Relaxed structures: RhAl2

In RhAl2, a fraction x of the Rh atoms was replaced by Ni. Every composition used one cell of 12 atoms with 4 of these sites, and the atoms and the lattice relaxed.

RhAl2 (Fm-3m), relaxed in rSCAN (VASP):
{"group": "Fm-3m", "cell": {"a": 5.828}, "sites": [["Al", "8c", 0.25, 0.25, 0.25], ["Rh", "4a", 0, 0, 0]]}

RhAl2 (Fm-3m), relaxed in mBEEF (VASP):
{"group": "Fm-3m", "cell": {"a": 5.803}, "sites": [["Al", "8c", 0.25, 0.25, 0.25], ["Rh", "4a", 0, 0, 0]]}

NiRh3Al8 (Pm-3m), relaxed in PBEsol (VASP):
{"group": "Pm-3m", "cell": {"a": 5.775}, "sites": [["Al", "8g", 0.2457, 0.2457, 0.2457], ["Ni", "1a", 0, 0, 0], ["Rh", "3c", 0, 0.5, 0.5]]}

NiRh3Al8 (Pm-3m), relaxed in mBEEF (VASP):
{"group": "Pm-3m", "cell": {"a": 5.759}, "sites": [["Al", "8g", 0.2456, 0.2456, 0.2456], ["Ni", "1a", 0, 0, 0], ["Rh", "3c", 0, 0.5, 0.5]]}

NiRhAl4 (P4/mmm), relaxed in r2SCAN (VASP):
{"group": "P4/mmm", "cell": {"a": 4.05, "c": 5.746}, "sites": [["Al", "4i", 0, 0.5, 0.2414], ["Ni", "1a", 0, 0, 0], ["Rh", "1d", 0.5, 0.5, 0.5]]}

NiRhAl4 (P4/mmm), relaxed in PBEsol (VASP):
{"group": "P4/mmm", "cell": {"a": 4.048, "c": 5.74}, "sites": [["Al", "4i", 0, 0.5, 0.2418], ["Ni", "1a", 0, 0, 0], ["Rh", "1d", 0.5, 0.5, 0.5]]}

NiRhAl4 (P4/mmm), relaxed in rSCAN (VASP):
{"group": "P4/mmm", "cell": {"a": 4.048, "c": 5.746}, "sites": [["Al", "4i", 0, 0.5, 0.2411], ["Ni", "1a", 0, 0, 0], ["Rh", "1d", 0.5, 0.5, 0.5]]}

NiRhAl4 (P4/mmm), relaxed in mBEEF (VASP):
{"group": "P4/mmm", "cell": {"a": 4.04, "c": 5.716}, "sites": [["Al", "4i", 0, 0.5, 0.2417], ["Ni", "1a", 0, 0, 0], ["Rh", "1d", 0.5, 0.5, 0.5]]}

Ni3RhAl8 (Pm-3m), relaxed in PBEsol (VASP):
{"group": "Pm-3m", "cell": {"a": 5.683}, "sites": [["Al", "8g", 0.246, 0.246, 0.246], ["Ni", "3d", 0, 0, 0.5], ["Rh", "1b", 0.5, 0.5, 0.5]]}

Ni3RhAl8 (Pm-3m), relaxed in mBEEF (VASP):
{"group": "Pm-3m", "cell": {"a": 5.667}, "sites": [["Al", "8g", 0.2459, 0.2459, 0.2459], ["Ni", "3d", 0, 0, 0.5], ["Rh", "1b", 0.5, 0.5, 0.5]]}

NiAl2 (Fm-3m), relaxed in r2SCAN (VASP):
{"group": "Fm-3m", "cell": {"a": 5.634}, "sites": [["Al", "8c", 0.25, 0.25, 0.25], ["Ni", "4a", 0, 0, 0]]}

NiAl2 (Fm-3m), relaxed in rSCAN (VASP):
{"group": "Fm-3m", "cell": {"a": 5.627}, "sites": [["Al", "8c", 0.25, 0.25, 0.25], ["Ni", "4a", 0, 0, 0]]}

NiAl2 (Fm-3m), relaxed in mBEEF (VASP):
{"group": "Fm-3m", "cell": {"a": 5.614}, "sites": [["Al", "8c", 0.25, 0.25, 0.25], ["Ni", "4a", 0, 0, 0]]}
